Relaxed structures: CsMnOsO6

The Mn and Os atoms of CsMnOsO6 were arranged in different patterns on the sites that they share. All patterns used one cell of 18 atoms with 4 of these sites, and the atoms and the lattice relaxed.

CsMnOsO6 (P312), spin-polarized, relaxed in r2SCAN (VASP):
{"group": "P312", "cell": {"a": 5.094, "c": 6.653}, "sites": [["Cs", "1c", "1/3", "2/3", 0], ["Mn", "1b", 0, 0, 0.5], ["O", "6l", 0.3328, 0.0672, 0.3385], ["Os", "1f", "2/3", "1/3", 0.5]]}

CsMnOsO6 (P312), spin-polarized, relaxed in PBEsol (Quantum ESPRESSO):
{"group": "P312", "cell": {"a": 5.07, "c": 6.551}, "sites": [["Cs", "1a", 0, 0, 0], ["Mn", "1d", "1/3", "2/3", 0.5], ["O", "6l", 0.0004, 0.3988, 0.6613], ["Os", "1f", "2/3", "1/3", 0.5]]}

CsMnOsO6 (P-31m), spin-polarized, relaxed in PBEsol (Quantum ESPRESSO):
{"group": "P-31m", "cell": {"a": 5.124, "c": 12.841}, "sites": [["Cs", "2e", 0, 0, 0.2263], ["Mn", "2c", "1/3", "2/3", 0], ["O", "6k", 0, 0.384, 0.5802], ["O", "6k", 0, 0.442, 0.0834], ["Os", "2d", "1/3", "2/3", 0.5]]}
